Relaxed structures: BaCa3Se4

One point defect at a time was put into BaCa3Se4: Ca vacancy (site 2 of 2); Ba vacancy. The perfect cell has 32 atoms. Its lattice was held, and the atoms relaxed.

BaCa3Se4 (P4/mmm), relaxed in PBE0:
{"group": "P4/mmm", "cell": {"a": 4.371, "c": 12.222}, "sites": [["Ba", "1a", 0, 0, 0], ["Ca", "1b", 0, 0, 0.5], ["Ca", "2h", 0.5, 0.5, 0.2591], ["Se", "1c", 0.5, 0.5, 0], ["Se", "1d", 0.5, 0.5, 0.5], ["Se", "2g", 0, 0, 0.2624]]}

A neutral Ca vacancy (site 2 of 2) in BaCa3Se4 (P4/mmm), 32-atom cell, spin-polarized, relaxed in r2SCAN:
{"group": "I4mm", "cell": {"a": 8.742, "c": 24.452}, "sites": [["Ba", "8c", 0.2463, 0.2463, 0.2528], ["Ca", "2a", 0, 0, 0.1165], ["Ca", "2a", 0, 0, 0.6234], ["Ca", "2a", 0, 0, 0.88], ["Ca", "4b", 0, 0.5, 0.1215], ["Ca", "4b", 0, 0.5, 0.381], ["Ca", "8c", 0.2473, 0.2473, 0.4998], ["Se", "2a", 0, 0, 0.2312], ["Se", "2a", 0, 0, 0.502], ["Se", "2a", 0, 0, 0.7463], ["Se", "2a", 0, 0, 0.9997], ["Se", "4b", 0, 0.5, 0.001], ["Se", "4b", 0, 0.5, 0.2493], ["Se", "8c", 0.2384, 0.2384, 0.8827], ["Se", "8c", 0.2475, 0.2475, 0.6187]]}

A neutral Ca vacancy (site 2 of 2) in BaCa3Se4 (P4/mmm), 32-atom cell, spin-polarized, relaxed in PBEsol (doubtful):
{"group": "I4mm", "cell": {"a": 8.638, "c": 24.151}, "sites": [["Ba", "8c", 0.2463, 0.2463, 0.2529], ["Ca", "2a", 0, 0, 0.1161], ["Ca", "2a", 0, 0, 0.6225], ["Ca", "2a", 0, 0, 0.8789], ["Ca", "4b", 0, 0.5, 0.1221], ["Ca", "4b", 0, 0.5, 0.3807], ["Ca", "8c", 0.2455, 0.2455, 0.5], ["Se", "2a", 0, 0, 0.2307], ["Se", "2a", 0, 0, 0.503], ["Se", "2a", 0, 0, 0.7458], ["Se", "2a", 0, 0, 0.9988], ["Se", "4b", 0, 0.5, 0.0011], ["Se", "4b", 0, 0.5, 0.2492], ["Se", "8c", 0.2384, 0.2384, 0.8825], ["Se", "8c", 0.2486, 0.2486, 0.6193]]}

A neutral Ba vacancy in BaCa3Se4 (P4/mmm), 32-atom cell, relaxed in r2SCAN:
{"group": "I4/mmm", "cell": {"a": 8.742, "c": 24.452}, "sites": [["Ba", "2b", 0, 0, 0.5], ["Ba", "4c", 0, 0.5, 0], ["Ca", "4d", 0, 0.5, 0.25], ["Ca", "4e", 0, 0, 0.2505], ["Ca", "16m", 0.2442, 0.2442, 0.1281], ["Se", "4e", 0, 0, 0.1317], ["Se", "4e", 0, 0, 0.3696], ["Se", "8f", 0.25, 0.25, 0.25], ["Se", "8g", 0, 0.5, 0.1313], ["Se", "8h", 0.2434, 0.2434, 0]]}

A neutral Ba vacancy in BaCa3Se4 (P4/mmm), 32-atom cell, relaxed in PBEsol:
{"group": "I4/mmm", "cell": {"a": 8.638, "c": 24.151}, "sites": [["Ba", "2b", 0, 0, 0.5], ["Ba", "4c", 0, 0.5, 0], ["Ca", "4d", 0, 0.5, 0.25], ["Ca", "4e", 0, 0, 0.2502], ["Ca", "16m", 0.2444, 0.2444, 0.128], ["Se", "4e", 0, 0, 0.1311], ["Se", "4e", 0, 0, 0.3697], ["Se", "8f", 0.25, 0.25, 0.25], ["Se", "8g", 0, 0.5, 0.131], ["Se", "8h", 0.2426, 0.2426, 0]]}

A neutral Ba vacancy in BaCa3Se4 (P4/mmm), 32-atom cell, relaxed in HSE06:
{"group": "I4/mmm", "cell": {"a": 8.743, "c": 24.449}, "sites": [["Ba", "2b", 0, 0, 0.5], ["Ba", "4c", 0, 0.5, 0], ["Ca", "4d", 0, 0.5, 0.25], ["Ca", "4e", 0, 0, 0.2506], ["Ca", "16m", 0.2444, 0.2444, 0.1282], ["Se", "4e", 0, 0, 0.1316], ["Se", "4e", 0, 0, 0.3698], ["Se", "8f", 0.25, 0.25, 0.25], ["Se", "8g", 0, 0.5, 0.1311], ["Se", "8h", 0.2446, 0.2446, 0]]}
